Relaxed structures: NaLiS2

The Li and Na atoms of NaLiS2 were arranged in different patterns on the sites that they share. All patterns used one cell of 16 atoms with 8 of these sites, and the atoms and the lattice relaxed.

NaLiS2 (P63/mmc), relaxed in PBEsol (Quantum ESPRESSO):
{"group": "P6_3/mmc", "cell": {"a": 4.136, "c": 10.338}, "sites": [["Li", "2d", "1/3", "2/3", 0.75], ["Na", "2a", 0, 0, 0], ["S", "4f", "1/3", "2/3", 0.1469]]}

NaLiS2 (P3m1), relaxed in PBEsol (Quantum ESPRESSO):
{"group": "P3m1", "cell": {"a": 4.182, "c": 20.161}, "sites": [["Li", "1a", 0, 0, 0.4996], ["Li", "1b", "1/3", "2/3", 0.1286], ["Li", "1b", "1/3", "2/3", 0.6169], ["Li", "1c", "2/3", "1/3", 0.3824], ["Na", "1a", 0, 0, 0.0013], ["Na", "1a", 0, 0, 0.256], ["Na", "1a", 0, 0, 0.7431], ["Na", "1c", "2/3", "1/3", 0.8722], ["S", "1b", "1/3", "2/3", 0.3311], ["S", "1b", "1/3", "2/3", 0.4374], ["S", "1b", "1/3", "2/3", 0.8183], ["S", "1b", "1/3", "2/3", 0.926], ["S", "1c", "2/3", "1/3", 0.0757], ["S", "1c", "2/3", "1/3", 0.1815], ["S", "1c", "2/3", "1/3", 0.5618], ["S", "1c", "2/3", "1/3", 0.6681]]}
